Cubic Ti8Mn4BeOs3 from first principles

This crystal was modelled from Ti2MnOs (Fm-3m) by replacing 25% of the Os by Be in an ordered pattern.

PBE: plane-wave DFT, gave the structure
PET-OMat-S: machine-learned potential, relaxed for itself

Computing times, on virtual CPUs of a shared Intel Xeon (Granite Rapids) server
Method | k-points | One run
PBE | 5×5×5 | 2.8 min on 1 CPU
PET-OMat-S | n/a | under 1 s on 1 CPU
One run is the wall time to compute the 16-atom cell from scratch, at fixed geometry with those k-points, plus any analysis of its bands, orbitals and charges, which differs between methods.

The density of states is a broadened average over interpolated bands, and can be 20% or more from the value at the Fermi level itself. The orbitals' densities at the program's own Fermi level add up to more than the PBE density of states. Two such values in three are over 10% too low, and some by half. The formation energy's elemental references include antiferromagnetic fcc Mn. The spins were started parallel, and another order may lie lower.

The crystal is cubic (Pm-3m). Its primitive cell in extended XYZ format, in Å:
16
Lattice="6.0562 0 0 0 -6.0562 0 0 0 -6.0562" pbc="T T T"
Ti 1.504 -4.553 -4.553
Ti 1.504 -1.504 -1.504
Ti 4.553 -4.553 -1.504
Ti 4.553 -1.504 -4.553
Ti 4.553 -1.504 -1.504
Ti 4.553 -4.553 -4.553
Ti 1.504 -1.504 -4.553
Ti 1.504 -4.553 -1.504
Mn 3.028 -3.028 -3.028
Mn 3.028 0 0
Mn 0 -3.028 0
Mn 0 0 -3.028
Be 0 0 0
Os 0 -3.028 -3.028
Os 3.028 0 -3.028
Os 3.028 -3.028 0

At 0 K, PET-OMat-S finds no imaginary vibration at the zone centre. Its PBE energy of mixing from Ti2MnOs and Ti2MnBe in the Fm-3m structure is +22 meV/atom.

Formation energy (eV/atom): PBE gives −0.408, PET-OMat-S gives −0.440
Spin moment per atom (μB): PBE gives 0.08
Volume per atom (Å³): PBE gives 13.88, PET-OMat-S gives 13.89
Bulk modulus (GPa): PBE gives 191, PET-OMat-S gives 181
Density of states within 0.4 eV of E_F (states/eV per atom): PBE gives 0.83
Shear modulus (GPa): PBE gives 69, PET-OMat-S gives 76
Debye temperature from elasticity (K): PBE gives 388, PET-OMat-S gives 405

It has no band gap in PBE, and the states at the Fermi level are mainly Mn d and Ti d.